Triclinic Si4AsN3O2 from first principles

This crystal was built from Si2N2O (Cmc21) by replacing 25% of the N by As in an ordered pattern.

Structure relaxed by HSE06 in the program VASP. Also run on that structure: TM (VASP). Relaxed separately: r2SCAN (VASP) and the machine-learned potential SevenNet-0.

Computing times, on virtual CPUs of a shared Intel Xeon server
Method | k-points | One run
HSE06 (VASP) | 3×3×3 | not given
r2SCAN (VASP) | 5×5×5 | not given
TM (VASP) | 5×5×5 | not given
B3LYP (our DFT code) | 3×3×3 | 82 s on 1 CPU
HSE06+BSE (VASP) | 5×5×5 | not given
SevenNet-0 | n/a | under 1 s on 1 CPU
One run is the wall time to compute the 10-atom cell from scratch, at fixed geometry with those k-points, plus any analysis of its bands, orbitals and charges, which differs between methods. Semilocal runs correct the energies, forces and stresses of HSE06 (VASP) for a coarse k-mesh, and a single run's time leaves them out. The time of a method with +BSE in its name includes its semilocal bands and screening, but not the run whose gap it borrows.

Optical values are for the mean permittivity over polarisations, from direct transitions, broadened by 0.1 eV or more, and lack excitons, local fields and phonons. They have a k-mesh of their own (8×8×8), which can leave them a few per cent off. For HSE06 they come from its own bands, often on a coarser mesh. The onset of absorption is not the band gap. In tests on known crystals, it was typically 23% too low in PBEsol and 8% too low in r2SCAN, but 9% too high with the hybrid HSE06. In tests on transparent crystals, the index at 589 nm was typically 11% too high in PBEsol and 6% too high in r2SCAN, and 3 or 4% off with the hybrid HSE06. TM is Tao and Mo's meta-GGA, which comes from an expansion of the density matrix. TM typically makes a semiconductor's gap 1.0 eV too narrow. The HSE06 k-mesh is coarse, which can put its gap about 0.05 eV off.

The crystal is triclinic (P1). Its primitive cell in JSON:
{"lattice_angstrom": [[4.432, -2.6465, -0.1395], [4.6933, 3.068, -0.1682], [-0.1681, -0.0251, 5.1718]], "species": ["As", "N", "N", "N", "O", "O", "Si", "Si", "Si", "Si"], "fractional": [[0.9549, 0.3468, 0.6224], [0.8913, 0.6691, 0.159], [0.6759, 0.9341, 0.6604], [0.3584, 0.0964, 0.1601], [0.8148, 0.1783, 0.0945], [0.2645, 0.7619, 0.5063], [0.0181, 0.3307, 0.0522], [0.9797, 0.7081, 0.4862], [0.6843, 0.9688, 0.0019], [0.358, 0.0058, 0.4793]]}

Property | HSE06 | r2SCAN | SevenNet-0 | TM
Band gap (eV) | 4.41 | 3.79 | n/a | 3.39
Formation energy (eV/atom) | −1.341 | −1.407 | −1.152 | n/a
Volume per atom (Å³) | 13.44 | 13.47 | 13.86 | n/a
Onset of strong absorption (10 per μm), in eV | 5.19 | 4.55 | n/a | 4.15
Reflectance at 589 nm (%) | 11.7 | 13.3 | n/a | 14.9
Refractive index at 589 nm | 2.04 | 2.15 | n/a | 2.26

In HSE06 the gap is indirect. Excitons were added by the Bethe-Salpeter equation (HSE06+BSE, in VASP), on r2SCAN bands moved rigidly to the gap of HSE06. In tests, such excitons' binding energies lay 10 to 90% above those of published calculations. The ions are held still. In a polar crystal their screening weakens the real binding, at times severalfold if it is well under 1 eV. The equation's k-mesh and limited bands can put its refractive index 5% off, or 10% near the absorption edge. HSE06's gap is often 1 to 3 eV too narrow in a wide-gap crystal, and about 1 eV in a thin film, which puts the excitons too low by as much, and an index up to 15% too high. In HSE06+BSE, the lowest direct exciton's binding energy is 0.72 eV, the lowest bright exciton's energy is 4.17 eV and the mean refractive index at 589 nm is 2.20. The binding energy counts from the smallest direct gap, and that exciton is bright. The cohesive energies that follow leave out zero-point motion and spin-orbit coupling. Auxiliary-field quantum Monte Carlo (AFQMC, in our DFT code with VASP) gives a cohesive energy of 5.58 ± 0.07 eV/atom at the HSE06 geometry, while PBEsol gives 5.91, r2SCAN gives 5.51, Hartree-Fock gives 3.46 and the RPA on Hartree-Fock's orbitals gives 5.14.

At 0 K, SevenNet-0 finds no imaginary vibration in a supercell of 80 atoms.